Relaxed structures from a DFT study of interstitial Ni in C (Fd-3m)

They can include metastable forms and reference structures, such as a clean host or a free molecule. Learned potentials proposed many of the starting structures, and made any amorphous part.

A periodic cell (C128Ni), relaxed in r2SCAN with forces of up to 0.17 eV/Å left:
129
Lattice="7.1195 -7.1195 0 7.1195 0 7.1195 0 -7.1195 7.1195" pbc="T T T"
C 3.115 -2.235 1.328
C 1.33 -0.457 1.348
C 6.664 -5.801 1.361
C 4.88 -4.017 1.352
C 7.559 -8.447 2.215
C 5.774 -6.682 2.239
C 3.999 -4.896 2.228
C 2.226 -3.117 2.214
C 6.673 -7.565 3.119
C 4.888 -5.788 3.123
C 8.447 -5.79 3.122
C 3.137 -4.003 3.099
C 6.667 -4.012 3.123
C 1.368 -2.17 3.065
C 4.896 -2.23 3.121
C 3.114 -0.449 3.119
C 5.787 -8.448 4.008
C 9.364 -8.428 4.004
C 3.998 -6.676 4.014
C 7.558 -6.675 4.011
C 2.268 -4.858 3.992
C 5.776 -4.9 4.013
C 4.011 -3.112 4.009
C 7.764 -10.003 4.074
Ni 7.005 -11.472 4.565
C 1.545 -3.824 4.821
C 6.715 -9.271 4.922
C 4.892 -7.569 4.901
C 8.456 -7.552 4.905
C 3.116 -5.78 4.902
C 6.67 -5.787 4.901
C 10.22 -5.794 4.898
C 4.891 -4.008 4.901
C 8.445 -4.011 4.899
C 3.139 -2.205 4.909
C 6.668 -2.235 4.904
C 4.875 -0.464 4.907
C 5.781 -10.246 5.782
C 9.389 -10.206 5.832
C 4.001 -8.464 5.787
C 11.119 -8.452 5.794
C 7.565 -8.423 5.819
C 2.234 -6.69 5.796
C 5.778 -6.677 5.789
C 9.335 -6.673 5.794
C 4 -4.896 5.792
C 7.554 -4.897 5.791
C 5.775 -3.12 5.79
C 7.487 -12.237 6.033
C 4.893 -9.356 6.676
C 8.45 -9.344 6.697
C 3.12 -7.577 6.679
C 6.671 -7.56 6.688
C 10.221 -7.568 6.688
C 1.383 -5.833 6.744
C 4.885 -5.793 6.674
C 8.444 -5.787 6.681
C 11.991 -5.796 6.689
C 3.12 -4.006 6.692
C 6.662 -4.01 6.677
C 10.223 -4.013 6.677
C 4.886 -2.23 6.681
C 8.448 -2.237 6.682
C 6.659 -0.484 6.709
C 6.644 -11.182 6.757
C 7.563 -13.831 7.606
C 5.747 -12.031 7.609
C 9.351 -12.025 7.585
C 7.555 -10.255 7.581
C 4 -10.247 7.565
C 11.107 -10.237 7.565
C 2.22 -8.464 7.568
C 5.781 -8.466 7.567
C 9.33 -8.454 7.586
C 12.891 -8.466 7.577
C 4 -6.685 7.569
C 7.549 -6.684 7.566
C 11.101 -6.678 7.579
C 5.766 -4.904 7.556
C 9.329 -4.897 7.572
C 7.551 -3.12 7.566
C 6.66 -5.813 8.432
C 4.859 -4.003 8.428
C 6.661 -2.219 8.447
C 8.449 -11.135 8.465
C 6.67 -9.355 8.463
C 10.222 -9.346 8.466
C 4.891 -7.583 8.455
C 8.44 -7.562 8.47
C 12.001 -7.567 8.465
C 3.102 -5.793 8.455
C 10.217 -5.785 8.468
C 8.435 -4.008 8.454
C 11.083 -12.028 9.322
C 9.327 -10.24 9.35
C 12.86 -10.198 9.295
C 4 -8.466 9.347
C 5.772 -6.698 9.342
C 7.514 -4.922 9.298
C 9.336 -13.801 9.352
C 7.555 -12.022 9.356
C 5.777 -10.242 9.352
C 7.553 -8.462 9.356
C 11.107 -8.447 9.354
C 9.324 -6.67 9.364
C 6.483 -4.084 10.025
C 10.209 -11.127 10.231
C 8.445 -9.351 10.243
C 11.999 -9.336 10.236
C 10.221 -7.563 10.248
C 4.826 -5.845 10.201
C 6.667 -7.578 10.253
C 8.429 -5.771 10.26
C 12.656 -11.95 10.916
C 11.099 -13.816 11.127
C 9.331 -12.02 11.129
C 7.554 -10.241 11.132
C 11.077 -10.212 11.121
C 5.775 -8.464 11.136
C 9.338 -8.466 11.137
C 7.577 -6.733 11.174
C 11.929 -11.109 11.97
C 10.217 -9.343 12.016
C 8.471 -7.599 12.029
C 6.746 -6.013 12.213
C 12.852 -13.856 12.946
C 11.103 -12.022 12.899
C 9.333 -10.242 12.909
C 7.558 -8.475 12.92

A periodic cell (C128Ni), relaxed in HSE06:
129
Lattice="7.1195 -7.1195 0 7.1195 0 7.1195 0 -7.1195 7.1195" pbc="T T T"
C 4.894 -3.986 1.338
C 3.108 -2.224 1.321
C 1.336 -0.441 1.332
C 6.697 -5.77 1.356
C 7.553 -8.452 2.22
C 5.786 -6.67 2.23
C 4.002 -4.887 2.221
C 2.213 -3.112 2.221
C 3.059 -0.477 3.047
C 6.671 -7.557 3.112
C 4.893 -5.778 3.11
C 8.438 -5.773 3.092
C 3.11 -4.004 3.105
C 6.671 -3.997 3.105
C 1.317 -2.225 3.11
C 4.898 -2.248 3.079
C 7.55 -10.232 4.001
C 9.32 -8.455 3.991
C 5.775 -8.445 3.996
C 3.999 -6.667 3.997
C 7.554 -6.662 3.996
C 2.22 -4.888 3.998
C 5.778 -4.887 3.996
C 3.995 -3.121 3.988
C 4.816 -0.652 4.701
C 6.664 -9.335 4.887
C 4.89 -7.556 4.886
C 8.442 -7.546 4.885
C 3.112 -5.778 4.886
C 6.666 -5.774 4.886
C 1.339 -3.989 4.891
C 4.889 -4.002 4.883
C 8.419 -3.97 4.876
C 3.086 -2.247 4.878
C 6.683 -2.23 4.88
C 10.011 -5.589 4.962
C 11.096 -8.5 5.735
C 7.594 -11.979 5.785
C 5.764 -10.217 5.777
C 9.333 -10.231 5.772
C 3.994 -8.442 5.775
C 7.555 -8.442 5.774
C 2.223 -6.666 5.779
C 5.777 -6.666 5.775
C 9.283 -6.626 5.798
C 3.998 -4.889 5.775
C 7.544 -4.879 5.778
C 5.778 -3.111 5.771
C 10.247 -7.54 6.647
C 6.676 -11.103 6.67
C 4.885 -9.332 6.666
C 8.455 -9.328 6.661
C 3.11 -7.557 6.665
C 6.669 -7.555 6.664
C 1.347 -5.775 6.675
C 4.89 -5.778 6.663
C 8.419 -5.77 6.69
C 3.112 -3.998 6.663
C 6.663 -3.996 6.665
C 10.19 -3.938 6.718
C 4.891 -2.225 6.655
C 8.442 -2.212 6.668
C 6.729 -0.491 6.704
C 12.2 -5.858 6.885
C 5.778 -8.449 7.548
C 9.349 -8.435 7.544
C 7.59 -13.797 7.584
C 5.812 -11.966 7.612
C 9.345 -12.006 7.557
C 3.992 -10.213 7.571
C 7.563 -10.214 7.552
C 11.119 -10.228 7.551
C 12.903 -8.465 7.564
C 2.217 -8.448 7.556
C 3.998 -6.67 7.55
C 7.552 -6.663 7.561
C 11.16 -6.689 7.608
C 5.778 -4.889 7.554
C 9.329 -4.883 7.574
C 7.554 -3.112 7.561
C 8.453 -11.113 8.441
C 6.674 -9.333 8.442
C 10.235 -9.331 8.437
C 4.893 -7.567 8.428
C 8.458 -7.553 8.44
C 3.108 -5.783 8.44
C 6.678 -5.782 8.437
C 4.888 -4.003 8.443
C 12.017 -7.583 8.475
C 10.242 -5.777 8.452
C 8.442 -4.002 8.459
C 6.667 -2.231 8.453
C 9.323 -13.792 9.324
C 7.564 -12.004 9.341
C 11.116 -12.02 9.326
C 5.78 -10.233 9.328
C 9.341 -10.22 9.323
C 12.892 -10.235 9.34
C 3.989 -8.475 9.305
C 11.122 -8.451 9.341
C 7.57 -8.444 9.329
C 5.807 -6.678 9.298
C 9.343 -6.665 9.336
C 7.554 -4.892 9.344
C 10.224 -11.111 10.21
C 8.454 -9.334 10.22
C 12.005 -9.329 10.217
C 6.685 -7.562 10.22
C 10.232 -7.555 10.226
C 4.914 -5.826 10.151
C 8.453 -5.78 10.23
C 6.662 -4.005 10.233
C 4.067 -6.872 10.885
C 9.281 -11.973 11.073
C 12.888 -12.016 11.124
C 7.551 -10.221 11.113
C 11.107 -10.19 11.086
C 5.82 -8.503 11.082
C 9.336 -8.44 11.115
C 7.568 -6.668 11.129
C 11.959 -11.044 11.982
C 10.219 -9.321 12.002
C 8.456 -7.559 12.009
C 6.743 -5.755 12.053
Ni 11.643 -13.256 12.368
C 10.904 -11.771 12.824
C 9.308 -10.195 12.905
C 7.571 -8.462 12.9
C 13.128 -13.722 13.103

A periodic cell (C128Ni, charge +1, net moment 1 μB), relaxed in DD-RSH-CAM:
129
Lattice="7.1195 -7.1195 0 7.1195 0 7.1195 0 -7.1195 7.1195" pbc="T T T"
C 6.683 -5.786 1.349
C 4.895 -3.998 1.349
C 3.117 -2.226 1.334
C 1.336 -0.445 1.335
C 7.563 -8.454 2.225
C 5.784 -6.676 2.233
C 4.003 -4.895 2.233
C 2.226 -3.116 2.226
C 6.674 -7.565 3.117
C 4.895 -5.785 3.119
C 8.441 -5.785 3.108
C 3.118 -4.005 3.117
C 6.674 -4.006 3.117
C 1.336 -2.226 3.115
C 4.895 -2.235 3.108
C 3.069 -0.492 3.069
C 7.581 -10.219 4
C 5.784 -8.451 4.005
C 9.327 -8.47 4
C 4.004 -6.675 4.006
C 7.556 -6.676 4.005
C 2.231 -4.894 4.005
C 5.782 -4.895 4.006
C 4.004 -3.119 4.005
C 6.682 -9.335 4.894
C 4.895 -7.564 4.894
C 8.441 -7.573 4.895
C 3.119 -5.785 4.895
C 6.672 -5.785 4.895
C 10.102 -5.785 4.902
C 1.351 -3.997 4.895
C 4.895 -4.006 4.895
C 8.441 -3.997 4.895
C 3.109 -2.234 4.895
C 6.681 -2.233 4.895
C 4.892 -0.558 4.892
C 7.599 -12.004 5.795
C 5.793 -10.212 5.792
C 9.346 -10.234 5.784
C 4.004 -8.452 5.784
C 7.561 -8.455 5.784
C 11.113 -8.478 5.794
C 2.231 -6.676 5.785
C 5.782 -6.675 5.783
C 9.305 -6.685 5.797
C 4.005 -4.895 5.784
C 7.556 -4.894 5.785
C 5.783 -3.119 5.785
C 6.677 -11.127 6.676
C 4.895 -9.337 6.679
C 8.454 -9.345 6.674
C 3.118 -7.565 6.672
C 6.673 -7.565 6.672
C 10.232 -7.564 6.678
C 1.351 -5.785 6.682
C 4.895 -5.785 6.67
C 8.439 -5.785 6.684
C 3.117 -4.005 6.673
C 6.674 -4.005 6.673
C 10.188 -3.959 6.721
C 4.896 -2.234 6.681
C 8.456 -2.225 6.674
C 6.721 -0.492 6.721
C 12.014 -5.792 6.809
C 7.58 -13.796 7.581
C 5.792 -12.007 7.6
C 9.345 -12.014 7.563
C 4 -10.221 7.579
C 7.564 -10.234 7.566
C 11.123 -10.234 7.561
C 2.225 -8.454 7.563
C 5.783 -8.455 7.561
C 9.341 -8.456 7.566
C 12.907 -8.47 7.58
C 4.003 -6.676 7.557
C 7.561 -6.676 7.563
C 11.112 -6.688 7.603
C 5.784 -4.894 7.557
C 9.326 -4.894 7.582
C 7.563 -3.115 7.563
C 4.895 -7.572 8.44
C 3.108 -5.785 8.44
C 6.683 -5.784 8.44
C 4.896 -3.997 8.439
C 8.455 -11.126 8.455
C 6.674 -9.345 8.454
C 10.236 -9.345 8.455
C 8.455 -7.564 8.456
C 12.015 -7.574 8.47
C 10.227 -5.786 8.47
C 8.455 -4.005 8.454
C 6.676 -2.225 8.454
C 9.328 -13.796 9.329
C 7.561 -12.015 9.346
C 11.113 -12.005 9.309
C 5.783 -10.235 9.347
C 9.341 -10.234 9.343
C 12.907 -10.22 9.328
C 4 -8.469 9.328
C 7.563 -8.455 9.344
C 11.124 -8.456 9.347
C 5.794 -6.682 9.309
C 9.345 -6.675 9.347
C 7.58 -4.892 9.328
C 4.898 -5.781 10.101
C 10.233 -11.127 10.232
C 8.455 -9.344 10.235
C 12.015 -9.335 10.227
C 6.676 -7.561 10.233
C 10.237 -7.566 10.236
C 8.47 -5.784 10.227
C 6.725 -3.957 10.185
C 11.012 -13.893 11.016
C 13.013 -11.913 11.012
C 9.309 -12.006 11.117
C 7.56 -10.234 11.125
C 11.115 -10.212 11.113
C 5.793 -8.479 11.114
C 9.346 -8.456 11.125
C 7.597 -6.682 11.115
Ni 12.012 -12.905 12.015
C 12.026 -11.012 12
C 10.23 -9.337 12.014
C 8.469 -7.572 12.015
C 6.806 -5.78 12.015
C 9.328 -10.221 12.907
C 7.579 -8.469 12.908
C 13.012 -13.883 13.021
C 11.001 -11.936 13.02

A periodic cell (C128Ni), relaxed in r2SCAN with forces of up to 0.14 eV/Å left:
129
Lattice="7.1195 -7.1195 0 7.1195 0 7.1195 0 -7.1195 7.1195" pbc="T T T"
C 4.879 -4.015 1.349
C 3.113 -2.235 1.328
C 1.332 -0.46 1.35
C 6.664 -5.801 1.359
C 7.558 -8.447 2.22
C 5.774 -6.681 2.241
C 4.002 -4.894 2.228
C 2.222 -3.116 2.214
C 6.671 -7.564 3.123
C 4.886 -5.789 3.124
C 8.446 -5.789 3.123
C 3.14 -3.999 3.096
C 6.667 -4.011 3.124
C 1.366 -2.17 3.071
C 4.894 -2.228 3.122
C 3.116 -0.444 3.118
C 5.787 -8.45 4.011
C 9.365 -8.423 4.002
C 3.994 -6.674 4.015
C 7.557 -6.673 4.014
C 2.276 -4.851 3.99
C 5.775 -4.898 4.011
C 4.013 -3.111 4.01
C 7.762 -10.007 4.083
Ni 7.078 -11.545 4.493
C 1.558 -3.805 4.822
C 6.716 -9.28 4.926
C 4.891 -7.567 4.899
C 8.456 -7.552 4.904
C 3.113 -5.777 4.904
C 6.664 -5.788 4.901
C 10.22 -5.791 4.897
C 4.892 -4.007 4.903
C 8.444 -4.009 4.903
C 3.141 -2.199 4.909
C 6.669 -2.235 4.907
C 4.873 -0.462 4.907
C 5.791 -10.256 5.775
C 9.393 -10.2 5.838
C 4.005 -8.465 5.787
C 11.121 -8.451 5.794
C 7.565 -8.424 5.82
C 2.233 -6.69 5.798
C 5.777 -6.68 5.791
C 9.333 -6.67 5.794
C 3.998 -4.894 5.793
C 7.552 -4.9 5.788
C 5.776 -3.12 5.793
C 7.477 -12.236 6.031
C 4.899 -9.36 6.671
C 8.45 -9.343 6.7
C 3.122 -7.578 6.679
C 6.671 -7.563 6.69
C 10.221 -7.565 6.685
C 1.378 -5.831 6.743
C 4.886 -5.79 6.673
C 8.442 -5.786 6.682
C 11.988 -5.795 6.691
C 3.117 -4.005 6.695
C 6.664 -4.012 6.676
C 10.224 -4.012 6.678
C 4.886 -2.23 6.683
C 8.448 -2.241 6.683
C 6.657 -0.486 6.715
C 6.644 -11.181 6.752
C 7.565 -13.833 7.609
C 5.746 -12.03 7.608
C 9.348 -12.025 7.586
C 7.555 -10.253 7.583
C 4.001 -10.244 7.562
C 11.105 -10.235 7.566
C 2.22 -8.465 7.566
C 5.78 -8.469 7.567
C 9.33 -8.451 7.584
C 12.89 -8.467 7.582
C 4.001 -6.684 7.566
C 7.55 -6.687 7.566
C 11.099 -6.677 7.579
C 5.764 -4.902 7.556
C 9.33 -4.899 7.571
C 7.547 -3.119 7.568
C 6.658 -5.815 8.428
C 4.855 -4.001 8.426
C 8.447 -11.136 8.467
C 6.667 -9.356 8.465
C 10.218 -9.345 8.466
C 4.89 -7.583 8.454
C 8.441 -7.565 8.472
C 12 -7.564 8.467
C 3.101 -5.794 8.453
C 10.218 -5.784 8.47
C 8.434 -4.009 8.451
C 6.66 -2.217 8.452
C 11.079 -12.027 9.321
C 12.854 -10.191 9.294
C 3.999 -8.465 9.345
C 5.771 -6.697 9.342
C 7.508 -4.921 9.289
C 9.334 -13.799 9.352
C 7.553 -12.023 9.357
C 5.774 -10.243 9.354
C 9.325 -10.238 9.351
C 7.551 -8.461 9.358
C 11.105 -8.446 9.353
C 9.322 -6.668 9.363
C 6.465 -4.084 10.014
C 10.207 -11.127 10.231
C 8.444 -9.35 10.245
C 11.997 -9.33 10.237
C 10.22 -7.56 10.246
C 4.827 -5.84 10.201
C 6.663 -7.579 10.256
C 8.427 -5.771 10.261
C 12.657 -11.942 10.919
C 11.101 -13.811 11.126
C 9.328 -12.018 11.13
C 7.554 -10.241 11.133
C 11.077 -10.212 11.12
C 5.774 -8.465 11.14
C 9.341 -8.466 11.136
C 7.578 -6.743 11.18
C 11.936 -11.106 11.971
C 10.22 -9.341 12.016
C 8.473 -7.604 12.031
C 6.745 -6.025 12.23
C 11.104 -12.021 12.899
C 9.336 -10.24 12.908
C 7.558 -8.476 12.924
C 12.846 -13.859 12.951

A periodic cell (C128Ni), relaxed in DD-RSH-CAM:
129
Lattice="7.1195 -7.1195 0 7.1195 0 7.1195 0 -7.1195 7.1195" pbc="T T T"
C 3.123 -2.211 1.347
C 1.338 -0.439 1.334
C 6.698 -5.771 1.352
C 4.914 -3.968 1.372
C 7.57 -8.451 2.234
C 5.794 -6.662 2.234
C 4.01 -4.877 2.245
C 2.228 -3.111 2.234
C 6.678 -7.558 3.119
C 4.904 -5.774 3.124
C 8.433 -5.767 3.092
C 3.124 -3.996 3.127
C 6.686 -3.996 3.119
C 1.338 -2.23 3.124
C 4.91 -2.23 3.106
C 3.088 -0.486 3.062
C 7.567 -10.235 4.015
C 9.345 -8.463 4.005
C 5.792 -8.446 4.012
C 4.014 -6.666 4.011
C 7.558 -6.669 4.001
C 2.234 -4.889 4.011
C 5.793 -4.887 4.01
C 4.018 -3.111 4.009
C 10.021 -5.852 4.697
C 6.691 -9.33 4.905
C 4.904 -7.555 4.901
C 8.432 -7.583 4.892
C 3.127 -5.778 4.9
C 6.68 -5.778 4.897
C 1.347 -4.002 4.902
C 4.908 -4.002 4.9
C 8.453 -3.983 4.895
C 3.138 -2.225 4.899
C 6.713 -2.249 4.891
C 5.106 -0.662 4.974
C 9.294 -6.69 5.743
C 7.581 -12.02 5.79
C 5.82 -10.193 5.798
C 9.358 -10.228 5.788
C 7.566 -8.452 5.784
C 11.18 -8.505 5.811
C 4.014 -8.442 5.793
C 2.238 -6.67 5.789
C 5.792 -6.666 5.789
C 4.014 -4.888 5.789
C 7.569 -4.886 5.785
C 5.803 -3.122 5.792
C 6.701 -11.11 6.685
C 4.908 -9.321 6.689
C 8.473 -9.331 6.675
C 3.125 -7.556 6.679
C 6.684 -7.555 6.678
C 10.26 -7.541 6.664
C 1.349 -5.782 6.681
C 4.904 -5.777 6.678
C 8.457 -5.776 6.667
C 3.127 -3.998 6.678
C 6.686 -4.004 6.681
C 10.195 -3.938 6.718
C 4.914 -2.25 6.706
C 8.47 -2.224 6.682
C 6.742 -0.475 6.729
C 11.949 -5.576 6.904
C 7.585 -13.791 7.584
C 5.84 -11.97 7.628
C 9.351 -12.005 7.562
C 4.004 -10.194 7.599
C 7.586 -10.22 7.566
C 11.138 -10.233 7.575
C 12.917 -8.454 7.586
C 2.232 -8.447 7.57
C 5.794 -8.439 7.571
C 9.364 -8.436 7.559
C 4.01 -6.666 7.565
C 7.572 -6.664 7.564
C 11.11 -6.619 7.628
C 5.791 -4.888 7.569
C 9.336 -4.881 7.577
C 7.568 -3.11 7.575
C 3.115 -5.774 8.444
C 8.469 -11.111 8.457
C 6.69 -9.333 8.456
C 10.25 -9.328 8.454
C 4.9 -7.558 8.455
C 8.471 -7.551 8.451
C 12.025 -7.543 8.467
C 6.68 -5.779 8.458
C 10.218 -5.769 8.492
C 4.9 -3.991 8.452
C 8.451 -4 8.467
C 6.681 -2.224 8.473
C 9.324 -13.795 9.318
C 7.567 -12.004 9.343
C 11.124 -11.979 9.315
C 9.357 -10.213 9.343
C 4.008 -8.461 9.337
C 7.58 -8.443 9.336
C 5.78 -6.668 9.341
C 5.795 -10.219 9.356
C 12.907 -10.232 9.357
C 11.135 -8.441 9.351
C 9.347 -6.661 9.356
C 7.565 -4.892 9.355
C 10.24 -11.1 10.232
C 8.468 -9.333 10.235
C 12.023 -9.335 10.244
C 6.692 -7.562 10.223
C 10.246 -7.555 10.24
C 4.856 -5.755 10.176
C 8.472 -5.782 10.233
C 6.675 -4.007 10.249
C 10.927 -13.714 10.901
C 9.296 -11.96 11.093
C 12.9 -12.02 11.143
C 7.58 -10.233 11.127
C 11.132 -10.218 11.143
C 5.829 -8.504 11.083
C 9.36 -8.448 11.129
C 7.607 -6.675 11.102
C 10.243 -9.332 12.024
C 8.48 -7.566 12.016
C 6.748 -5.825 11.996
C 12.048 -11.053 12.067
Ni 11.597 -13.322 12.448
C 6.02 -6.874 12.835
C 9.339 -10.214 12.915
C 7.605 -8.475 12.919
C 11.205 -11.778 13.115

A periodic cell (C128Ni, charge +1, net moment 1 μB), relaxed in r2SCAN with forces of up to 0.19 eV/Å left:
129
Lattice="7.1195 -7.1195 0 7.1195 0 7.1195 0 -7.1195 7.1195" pbc="T T T"
C 4.893 -4.005 1.346
C 3.119 -2.232 1.336
C 1.342 -0.454 1.346
C 6.68 -5.793 1.351
C 7.566 -8.447 2.219
C 5.784 -6.673 2.23
C 4.005 -4.892 2.227
C 2.231 -3.119 2.218
C 6.678 -7.559 3.113
C 4.898 -5.782 3.118
C 8.454 -5.787 3.117
C 3.127 -4.003 3.112
C 6.676 -4.004 3.12
C 1.367 -2.194 3.089
C 4.9 -2.225 3.118
C 3.117 -0.452 3.118
C 7.684 -10.105 4.006
C 5.781 -8.439 3.998
C 9.361 -8.441 4.005
C 4.008 -6.673 4.006
C 7.564 -6.672 4.006
C 2.251 -4.894 4.005
C 5.786 -4.893 4.007
C 4.012 -3.112 4.007
Ni 6.664 -11.343 4.739
C 6.689 -9.271 4.903
C 4.895 -7.561 4.896
C 8.462 -7.557 4.896
C 3.131 -5.791 4.9
C 6.677 -5.784 4.895
C 10.22 -5.793 4.889
C 1.46 -3.987 4.914
C 4.9 -4.003 4.896
C 8.452 -4.003 4.894
C 3.134 -2.214 4.9
C 6.678 -2.225 4.898
C 4.902 -0.446 4.895
C 5.756 -10.173 5.843
C 9.385 -10.222 5.81
C 4.003 -8.451 5.786
C 7.577 -8.432 5.802
C 11.132 -8.445 5.785
C 2.254 -6.692 5.8
C 5.786 -6.673 5.784
C 9.341 -6.672 5.785
C 4.012 -4.895 5.786
C 7.562 -4.892 5.783
C 5.785 -3.112 5.784
C 7.677 -12.118 5.949
C 4.88 -9.331 6.692
C 8.463 -9.341 6.685
C 3.13 -7.574 6.679
C 6.677 -7.56 6.679
C 10.237 -7.558 6.674
C 4.898 -5.788 6.671
C 8.452 -5.783 6.672
C 12.02 -5.776 6.671
C 3.133 -4.004 6.685
C 6.675 -4.003 6.67
C 10.227 -4.005 6.674
C 4.9 -2.218 6.671
C 8.458 -2.229 6.677
C 6.684 -0.462 6.696
C 6.688 -11.137 6.776
C 1.413 -5.828 6.753
C 7.579 -13.814 7.595
C 5.779 -12.021 7.592
C 9.372 -12.019 7.593
C 4 -10.239 7.569
C 7.576 -10.228 7.595
C 11.12 -10.226 7.555
C 2.229 -8.46 7.568
C 5.785 -8.453 7.571
C 9.345 -8.445 7.57
C 12.906 -8.448 7.564
C 4.01 -6.68 7.566
C 7.561 -6.676 7.56
C 11.121 -6.665 7.563
C 5.779 -4.895 7.551
C 9.338 -4.892 7.562
C 7.561 -3.111 7.56
C 6.669 -5.8 8.434
C 4.875 -3.994 8.42
C 8.451 -4.004 8.447
C 6.672 -2.206 8.436
C 8.463 -11.126 8.468
C 6.678 -9.339 8.467
C 10.233 -9.337 8.453
C 4.9 -7.576 8.451
C 8.452 -7.558 8.459
C 12.015 -7.555 8.451
C 3.116 -5.789 8.454
C 10.233 -5.776 8.455
C 9.346 -13.798 9.35
C 11.086 -12.009 9.308
C 9.332 -10.226 9.343
C 12.875 -10.188 9.281
C 4.006 -8.461 9.345
C 11.116 -8.436 9.339
C 5.78 -6.693 9.33
C 9.338 -6.663 9.347
C 7.541 -4.906 9.307
C 7.564 -12.015 9.353
C 5.785 -10.233 9.351
C 7.561 -8.449 9.351
C 6.565 -4.03 10.05
C 10.206 -11.114 10.219
C 8.452 -9.339 10.238
C 12.002 -9.326 10.221
C 6.676 -7.566 10.243
C 10.231 -7.554 10.236
C 4.829 -5.851 10.176
C 8.446 -5.773 10.244
C 12.599 -11.922 10.838
C 11.107 -13.811 11.121
C 9.332 -12.012 11.121
C 7.562 -10.232 11.126
C 11.064 -10.189 11.104
C 5.786 -8.455 11.127
C 9.342 -8.449 11.128
C 7.587 -6.701 11.142
C 11.869 -11.115 11.952
C 10.217 -9.326 12.012
C 8.48 -7.584 12.024
C 6.825 -5.956 12.17
C 12.91 -13.814 12.924
C 11.095 -12.02 12.892
C 9.338 -10.232 12.903
C 7.57 -8.462 12.911
